Orthorhombic ZnSnPAs from first principles

The starting structure is that of ZnSnP2 (I-42d), with half of the P replaced by As in one ordered arrangement.

We optimised the atoms and lattice with plane-wave PBE in VASP, keeping the symmetry. We then ran the hybrid HSE06@PBE (GPAW) on the result. For comparison we relaxed it with the machine-learned potential PET-MAD-S 1.6.

Computing times, on virtual CPUs of a shared server
Method | k-points | One run
PBE (VASP) | 6×6×6 | not given
HSE06@PBE (GPAW) | 3×3×3 | 4.3 min on 2 CPUs
PET-MAD-S 1.6 | n/a | under 1 s on 1 CPU
One run is the wall time to compute the 8-atom cell from scratch, at fixed geometry with those k-points, plus any analysis of its bands, orbitals and charges, which differs between methods.

The formation energy's elemental references include orthorhombic P.

data_ZnSnPAs
_symmetry_space_group_name_H-M 'I212121'
_symmetry_Int_Tables_number 24
_cell_length_a 5.8
_cell_length_b 5.83
_cell_length_c 11.698
_cell_angle_alpha 90
_cell_angle_beta 90
_cell_angle_gamma 90
loop_
_atom_site_label
_atom_site_fract_x
_atom_site_fract_y
_atom_site_fract_z
P1 0.25 0.9837 0
Zn1 0 0.25 0.3845
As1 0.7804 0 0.25
Sn1 0 0.25 0.8764

Zn has 2 As at 2.49 and 2 P at 2.41 Å; Sn has 2 As at 2.64 and 2 P at 2.57 Å.

Property | Method and value
Band gap (eV) | PBE gives 0.17, HSE06@PBE gives 0.84
Formation energy (eV/atom) | PBE gives −0.190, PET-MAD-S 1.6 gives −0.268
Volume per atom (Å³) | PBE gives 24.72, PET-MAD-S 1.6 gives 23.95
Bulk modulus (GPa) | PET-MAD-S 1.6 gives 62

The PBE gap is so narrow that the bands may be crossed or inverted.

At 0 K, PET-MAD-S 1.6 finds no imaginary vibration in a supercell of 64 atoms.